Cubic LiScAuSn from first principles

This crystal was modelled from LiMgAuSn (F-43m) by replacing Mg by Sc.

The geometry is from r2SCAN (our DFT code, 500 eV cutoff) under symmetry constraints. Values from PBEsol (our DFT code), the machine-learned potential PET-OMat-S and LDA (VASP) follow a separate relaxation.

Computing times, on virtual CPUs of a shared Intel Xeon (Granite Rapids) server
Method | k-points | One run
r2SCAN (our DFT code) | 10×10×10 | 38 s on 1 CPU
r2SCAN (VASP) | 10×10×10 | not given
PBEsol (our DFT code) | 10×10×10 | 31 s on 1 CPU
LDA (VASP) | 10×10×10 | not given
r2SCAN+rVV10 (VASP) | 10×10×10 | not given
PET-OMat-S | n/a | under 1 s on 1 CPU
One run is the wall time to compute the 4-atom cell from scratch, at fixed geometry with those k-points, plus any analysis of its bands, orbitals and charges, which differs between methods.

A machine-learned potential finds that this structure, once disturbed, distorts and gains at least 59 meV per atom. The Fermi velocity is from interpolated bands, which at times puts it 10 to 20% too low. The density of states is a broadened average over interpolated bands, and can be 20% or more from the value at the Fermi level itself.

Property | r2SCAN | PBEsol | PET-OMat-S | LDA
Formation energy (eV/atom) | −0.545 | −0.568 | −0.531 | −0.601
Volume per atom (Å³) | 18.49 | 18.10 | 18.86 | 17.60
Density of states at E_F (states/eV per atom) | 0.50 | 0.54 | n/a | 0.54
Highest phonon at Γ (cm⁻¹) | n/a | 340 | 328 | n/a
Mean Fermi velocity (10⁵ m/s) | 4.5 | 4.1 | n/a | 4.0

It has no band gap in r2SCAN.

At 0 K, PBEsol finds almost no stiffness against one strain.

The crystal is cubic (F-43m). Its primitive cell in extended XYZ format, in Å:
4
Lattice="0 3.3315 3.3315 3.3315 0 3.3315 3.3315 3.3315 0" pbc="T T T"
Li 4.997 4.997 4.997
Sc 3.331 3.331 3.331
Sn 0 0 0
Au 1.666 1.666 1.666